Relaxed structures: Mg2Hg2S3Se

Films of Mg2Hg2S3Se with (11-20) faces were cut to different thicknesses. Each has the bulk's composition, and bare surfaces. The in-plane lattice was held at the bulk's, and all atoms relaxed.

Mg2Hg2S3Se (R3m), relaxed in r2SCAN:
{"group": "R3m", "cell": {"a": 4.16, "c": 40.298}, "sites": [["Hg", "3a", 0, 0, 0.2486], ["Hg", "3a", 0, 0, 0.7521], ["Mg", "3a", 0, 0, 0.5016], ["Mg", "3a", 0, 0, 0.9984], ["S", "3a", 0, 0, 0.185], ["S", "3a", 0, 0, 0.4409], ["S", "3a", 0, 0, 0.9376], ["Se", "3a", 0, 0, 0.686]]}

The (11-20) surface of Mg2Hg2S3Se (R3m), 4.2 Å film, relaxed in r2SCAN:
16
Lattice="13.6456 0.0016 0 -1.2691 7.0929 0 0 0 15.099" pbc="T T F"
Se 0.894 1.03 6.294
S 11.042 3.825 6.53
S 4.839 0.272 6.609
S 7.114 4.621 6.595
Mg 12.742 2.387 7.476
Hg 2.543 2.475 7.451
Hg 9.37 2.479 7.521
Mg 5.325 5.97 7.48
Mg 5.96 2.423 7.619
Mg 12.107 5.934 7.623
Hg 1.909 6.022 7.648
Hg 8.736 6.026 7.578
S 7.749 1.074 8.504
S 4.204 3.818 8.49
S 11.676 0.278 8.569
Se 0.259 4.577 8.805

The (11-20) surface of Mg2Hg2S3Se (R3m), 4.2 Å film, relaxed in PBE:
16
Lattice="13.7604 0 0 -1.2807 7.1573 0 0 0 15.099" pbc="T T F"
Se 0.905 1.044 6.277
S 11.146 3.842 6.52
S 4.887 0.271 6.603
S 7.17 4.676 6.588
Hg 2.558 2.513 7.449
Mg 12.846 2.389 7.465
Hg 9.444 2.508 7.517
Mg 5.364 6.019 7.468
Mg 6.004 2.44 7.631
Mg 12.206 5.968 7.634
Hg 8.803 6.087 7.582
Hg 1.918 6.092 7.65
S 7.81 1.097 8.511
S 4.247 3.849 8.496
S 11.786 0.263 8.579
Se 0.264 4.622 8.822

The (11-20) surface of Mg2Hg2S3Se (R3m), 6.3 Å film, relaxed in r2SCAN:
24
Lattice="13.6456 0.0016 0 -1.2691 7.0929 0 0 0 17.1979" pbc="T T F"
Se 0.463 1.316 6.339
S 10.608 3.123 6.356
S 3.259 6.726 6.358
S 6.66 4.974 6.543
Mg 12.924 3.464 6.837
Hg 2.951 1.468 6.873
Hg 9.07 4.95 6.872
Mg 5.559 7.055 6.91
Mg 13.594 0.14 8.599
S 7.498 1.552 8.599
Hg 10.182 1.945 8.599
S 3.813 3.186 8.599
Mg 6.201 3.685 8.599
Se 0.089 5.066 8.599
Hg 2.853 5.572 8.599
S 9.947 6.706 8.599
Hg 2.951 1.468 10.325
Hg 9.07 4.95 10.326
Mg 5.559 7.055 10.288
Mg 12.924 3.464 10.36
S 6.66 4.974 10.655
S 10.608 3.123 10.842
S 3.259 6.726 10.84
Se 0.463 1.316 10.858

The (11-20) surface of Mg2Hg2S3Se (R3m), 6.3 Å film, relaxed in PBE:
24
Lattice="13.7604 0 0 -1.2807 7.1573 0 0 0 17.1979" pbc="T T F"
Se 0.47 1.337 6.311
S 10.692 3.151 6.339
S 3.285 6.783 6.342
S 6.718 5.019 6.521
Hg 2.986 1.489 6.84
Mg 13.019 3.486 6.844
Hg 9.149 5.006 6.842
Mg 5.596 7.104 6.917
Mg 13.715 0.16 8.599
S 7.555 1.561 8.599
Hg 10.26 1.944 8.599
S 3.859 3.208 8.599
Mg 6.265 3.726 8.599
Se 0.082 5.12 8.599
Hg 2.872 5.598 8.599
S 10.04 6.765 8.599
Mg 5.596 7.104 10.281
Hg 2.986 1.489 10.358
Mg 13.019 3.486 10.354
Hg 9.149 5.006 10.355
S 6.718 5.019 10.677
Se 0.47 1.337 10.887
S 10.692 3.151 10.858
S 3.285 6.783 10.856

The (11-20) surface of Mg2Hg2S3Se (R3m), 8.4 Å film, relaxed in r2SCAN:
32
Lattice="13.6456 0.0016 0 -1.2691 7.0929 0 0 0 19.2969" pbc="T T F"
Se 0.551 1.301 6.299
S 10.523 3.209 6.276
S 3.198 6.813 6.283
S 6.738 4.944 6.568
Mg 12.821 3.3 6.941
Hg 2.978 1.574 7.127
Hg 9.14 5.099 7.133
Mg 5.459 6.897 7.058
Hg 2.638 5.314 8.167
Hg 9.954 1.803 8.255
Mg 0.013 0.076 8.466
Mg 6.267 3.627 8.538
S 7.424 1.429 8.695
Se 0.003 4.936 8.657
S 3.862 3.2 8.794
S 9.987 6.779 8.775
S 10.622 3.233 10.522
S 3.227 6.746 10.503
Se 0.638 1.39 10.639
S 6.79 4.976 10.602
Mg 6.902 0.08 10.759
Mg -0.622 3.623 10.83
Hg 9.319 5.349 11.042
Hg 3.272 1.768 11.13
Hg 9.774 1.553 12.164
Mg 6.094 3.351 12.239
Hg 2.343 5.121 12.17
Mg 12.186 6.847 12.356
S 7.372 1.398 12.728
S 3.832 3.266 13.014
Se -0.083 4.847 12.998
S 9.888 6.755 13.021

The (11-20) surface of Mg2Hg2S3Se (R3m), 8.4 Å film, relaxed in PBE:
32
Lattice="13.7604 0 0 -1.2807 7.1573 0 0 0 19.2969" pbc="T T F"
Se 0.549 1.328 6.249
S 10.619 3.226 6.262
S 3.236 6.852 6.269
S 6.784 4.993 6.53
Hg 3.011 1.581 7.05
Mg 12.927 3.33 6.951
Hg 9.207 5.139 7.064
Mg 5.504 6.954 7.07
Hg 2.657 5.37 8.199
Hg 10.042 1.819 8.271
Mg 0.007 0.091 8.437
Mg 6.322 3.665 8.518
S 7.484 1.448 8.697
S 3.901 3.216 8.749
Se -0.005 4.997 8.665
S 10.072 6.827 8.734
S 3.261 6.795 10.548
Se 0.635 1.418 10.631
S 10.712 3.249 10.563
S 6.843 5.027 10.599
Mg 6.962 0.087 10.779
Mg -0.633 3.67 10.86
Hg 9.402 5.398 11.026
Hg 3.298 1.792 11.097
Hg 9.847 1.561 12.233
Mg 6.145 3.376 12.227
Hg 2.37 5.159 12.247
Mg 12.286 6.908 12.346
S 7.424 1.415 12.767
S 3.876 3.273 13.028
Se -0.091 4.906 13.048
S 9.979 6.805 13.035

The (11-20) surface of Mg2Hg2S3Se (R3m), 10.5 Å film, relaxed in r2SCAN:
40
Lattice="13.6456 0.0016 0 -1.2691 7.0929 0 0 0 21.3958" pbc="T T F"
Se 0.485 1.26 6.297
S 10.551 3.086 6.331
S 3.224 6.722 6.354
S 6.653 4.919 6.624
Mg 12.859 3.329 6.893
Hg 2.941 1.471 6.973
Hg 9.066 4.927 6.967
Mg 5.488 6.947 7.068
Mg 13.61 0.067 8.509
Hg 10.034 1.889 8.513
Hg 2.699 5.457 8.469
S 3.831 3.165 8.633
Mg 6.234 3.63 8.647
Se 0.021 4.97 8.598
S 9.943 6.71 8.596
S 7.449 1.47 8.701
Mg 6.937 0.123 10.698
Se 0.518 1.354 10.698
Hg 3.141 1.788 10.698
S 10.602 3.184 10.698
Mg -0.629 3.657 10.698
S 6.723 4.961 10.698
Hg 9.262 5.398 10.698
S 3.253 6.71 10.698
S 7.449 1.47 12.695
Mg 6.234 3.63 12.749
S 3.831 3.165 12.763
Se 0.021 4.97 12.798
S 9.943 6.71 12.799
Mg 13.61 0.067 12.886
Hg 10.034 1.889 12.883
Hg 2.699 5.457 12.927
Mg 5.488 6.947 14.328
Hg 2.941 1.471 14.423
Hg 9.066 4.927 14.429
Mg 12.859 3.329 14.503
S 6.653 4.919 14.772
S 3.224 6.722 15.041
Se 0.485 1.26 15.099
S 10.551 3.086 15.065

The (11-20) surface of Mg2Hg2S3Se (R3m), 10.5 Å film, relaxed in PBE:
40
Lattice="13.7604 0 0 -1.2807 7.1573 0 0 0 21.3958" pbc="T T F"
Se 0.483 1.283 6.253
S 10.639 3.117 6.296
S 3.257 6.777 6.319
S 6.701 4.967 6.588
Hg 2.97 1.481 6.909
Mg 12.957 3.357 6.891
Hg 9.133 4.974 6.908
Mg 5.526 7.002 7.069
Hg 2.724 5.489 8.45
Mg 13.722 0.081 8.49
Hg 10.118 1.888 8.488
S 3.87 3.185 8.602
Mg 6.29 3.669 8.632
Se 0.018 5.027 8.586
S 10.029 6.762 8.57
S 7.509 1.486 8.689
Mg 6.995 0.125 10.698
Se 0.53 1.378 10.698
Hg 3.185 1.808 10.698
S 10.692 3.202 10.698
Mg -0.643 3.694 10.698
S 6.784 5.01 10.698
Hg 9.356 5.438 10.698
S 3.286 6.767 10.698
S 7.509 1.486 12.706
S 3.87 3.185 12.794
Mg 6.29 3.669 12.764
Se 0.018 5.027 12.81
S 10.029 6.762 12.826
Mg 13.722 0.081 12.906
Hg 10.118 1.888 12.908
Hg 2.724 5.489 12.946
Mg 5.526 7.002 14.327
Hg 2.97 1.481 14.487
Mg 12.957 3.357 14.505
Hg 9.133 4.974 14.488
S 6.701 4.967 14.808
Se 0.483 1.283 15.143
S 10.639 3.117 15.1
S 3.257 6.777 15.076
